Orthorhombic YCoSi from first principles

The starting structure is Materials Project mp-1207632.

Method
VASP relaxed the atoms and the lattice in PBE, with PBE PAW potentials (Si, Co, Y_sv), a 520 eV cutoff, Gaussian smearing of 0.1 eV and 4×6×4 k-points along the computed cell's own vectors. The spins are collinear and spin–orbit coupling is left out, so no moment has an orbital part. An atom's moment is the part within a sphere round it, so the atoms' moments needn't add up to the cell's.

Computing times, on virtual CPUs of a shared server
Method | k-points | Work | Runs | Total CPU time
PBE (VASP) | 4×6×4 | 1 cell of 12 atoms, relaxed | 5 | 4.6 h
A total includes any relaxation, mostly from another method's geometry, and further runs for band edges, spin states, other properties or references, whose cells and meshes can differ.

The PBE formation energy is against the pure elements, each relaxed by the same method, and has no fitted corrections. In a test on known compounds, such values lay typically 0.05 eV per atom from measured enthalpies, and over 0.18 in one case of ten. It doesn't show whether the crystal is stable against other compounds.

Structure
The crystal is orthorhombic (Pnma). Its 12-atom cell in JSON:
{"lattice_angstrom": [[6.8676, 0.0, 0.0], [0.0, 4.1697, 0.0], [0.0, 0.0, 6.9834]], "species": ["Si", "Si", "Si", "Si", "Co", "Co", "Co", "Co", "Y", "Y", "Y", "Y"], "fractional": [[0.805, 0.25, 0.8964], [0.195, 0.75, 0.1036], [0.695, 0.75, 0.3964], [0.305, 0.25, 0.6036], [0.6473, 0.25, 0.5656], [0.3527, 0.75, 0.4344], [0.8527, 0.75, 0.0656], [0.1473, 0.25, 0.9344], [0.4849, 0.25, 0.1897], [0.5151, 0.75, 0.8103], [0.0151, 0.75, 0.6897], [0.9849, 0.25, 0.3103]]}

Spin moments in μB, in the same order of atoms:
PBE: 0.00 0.00 0.00 0.00 0.00 0.00 0.00 0.00 0.00 0.00 0.00 0.00

Results
Property | Method and value
Net spin moment of the 12-atom cell | PBE gives 0.00 μB
Formation energy | PBE gives −0.729 eV/atom
Volume | PBE gives 16.66 Å³ per atom

In PBE the state given has no atom with a moment of 0.1 μB or more, and no gap or one of under 0.1 eV. Its spins started with sizes of 2.5 μB on Co. The crystal was first relaxed from a start with parallel spins, and two other patterns of signs were then tried at that geometry. Both ended with much the same moments as the first. An order that wasn't tried may lie lower. The relaxation kept the symmetry of the atoms and their starting spins. Any distortions of under 0.02 Å were then averaged out.